Relaxed structures: BaCuSi

One point defect at a time was put into BaCuSi: Si vacancy; H interstitial. The perfect cell has 24 atoms. Its lattice was held, and the atoms relaxed.

BaCuSi (P4/nmm), relaxed in PBEsol:
{"group": "P4/nmm", "origin": 2, "cell": {"a": 4.15, "c": 9.379}, "sites": [["Ba", "2c", 0.25, 0.25, 0.2831], ["Cu", "2a", 0.25, 0.75, 0], ["Si", "2c", 0.25, 0.25, 0.8768]]}

BaCuSi (P4/nmm), relaxed in r2SCAN+SOC:
{"group": "P4/nmm", "origin": 2, "cell": {"a": 4.186, "c": 9.807}, "sites": [["Ba", "2c", 0.25, 0.25, 0.2764], ["Cu", "2a", 0.25, 0.75, 0], ["Si", "2c", 0.25, 0.25, 0.8833]]}

A neutral Si vacancy in BaCuSi (P4/nmm), 24-atom cell, relaxed in r2SCAN:
{"group": "I4mm", "cell": {"a": 8.373, "c": 19.633}, "sites": [["Ba", "2a", 0, 0, 0.1323], ["Ba", "2a", 0, 0, 0.6332], ["Ba", "4b", 0, 0.5, 0.1462], ["Ba", "8c", 0.2491, 0.2491, 0.8622], ["Cu", "8d", 0, 0.2624, 0.9981], ["Cu", "8d", 0, 0.2949, 0.5081], ["Si", "2a", 0, 0, 0.9471], ["Si", "4b", 0, 0.5, 0.4288], ["Si", "8c", 0.2478, 0.2478, 0.5564]]}

A neutral Si vacancy in BaCuSi (P4/nmm), 24-atom cell, relaxed in PBEsol:
{"group": "I4mm", "cell": {"a": 8.301, "c": 18.757}, "sites": [["Ba", "2a", 0, 0, 0.1357], ["Ba", "2a", 0, 0, 0.6379], ["Ba", "4b", 0, 0.5, 0.1476], ["Ba", "8c", 0.2494, 0.2494, 0.8593], ["Cu", "8d", 0, 0.2615, 0.9986], ["Cu", "8d", 0, 0.2852, 0.5061], ["Si", "2a", 0, 0, 0.943], ["Si", "4b", 0, 0.5, 0.4268], ["Si", "8c", 0.2484, 0.2484, 0.5601]]}

A neutral Si vacancy in BaCuSi (P4/nmm), 24-atom cell, relaxed in r2SCAN+SOC:
{"group": "I4mm", "cell": {"a": 8.373, "c": 19.613}, "sites": [["Ba", "2a", 0, 0, 0.1325], ["Ba", "2a", 0, 0, 0.6332], ["Ba", "4b", 0, 0.5, 0.1464], ["Ba", "8c", 0.2492, 0.2492, 0.8621], ["Cu", "8d", 0, 0.2624, 0.9981], ["Cu", "8d", 0, 0.2949, 0.5081], ["Si", "2a", 0, 0, 0.947], ["Si", "4b", 0, 0.5, 0.4287], ["Si", "8c", 0.2478, 0.2478, 0.5565]]}

A neutral H interstitial in BaCuSi (P4/nmm), 24-atom cell, relaxed in r2SCAN:
{"group": "I-4m2", "cell": {"a": 8.373, "c": 19.633}, "sites": [["Ba", "8i", 0, 0.2516, 0.6366], ["Ba", "8i", 0, 0.2618, 0.1435], ["Cu", "2a", 0, 0, 0], ["Cu", "2b", 0, 0, 0.5], ["Cu", "4f", 0, 0.5, 0.501], ["Cu", "8g", 0.2469, 0.2469, 0], ["H", "2c", 0, 0.5, 0.25], ["Si", "8i", 0, 0.2468, 0.9401], ["Si", "8i", 0, 0.2494, 0.4432]]}

A neutral H interstitial in BaCuSi (P4/nmm), 24-atom cell, relaxed in PBEsol:
{"group": "I-4m2", "cell": {"a": 8.301, "c": 18.757}, "sites": [["Ba", "8i", 0, 0.2508, 0.6404], ["Ba", "8i", 0, 0.2618, 0.1465], ["Cu", "2a", 0, 0, 0], ["Cu", "2b", 0, 0, 0.5], ["Cu", "4f", 0, 0.5, 0.5015], ["Cu", "8g", 0.2466, 0.2466, 0], ["H", "2c", 0, 0.5, 0.25], ["Si", "8i", 0, 0.2469, 0.9365], ["Si", "8i", 0, 0.2494, 0.4404]]}

A neutral H interstitial in BaCuSi (P4/nmm), 24-atom cell, relaxed in r2SCAN+SOC:
{"group": "I-4m2", "cell": {"a": 8.373, "c": 19.613}, "sites": [["Ba", "8i", 0, 0.2517, 0.6367], ["Ba", "8i", 0, 0.2617, 0.1436], ["Cu", "2a", 0, 0, 0], ["Cu", "2b", 0, 0, 0.5], ["Cu", "4f", 0, 0.5, 0.501], ["Cu", "8g", 0.2469, 0.2469, 0], ["H", "2c", 0, 0.5, 0.25], ["Si", "8i", 0, 0.2468, 0.94], ["Si", "8i", 0, 0.2494, 0.4431]]}
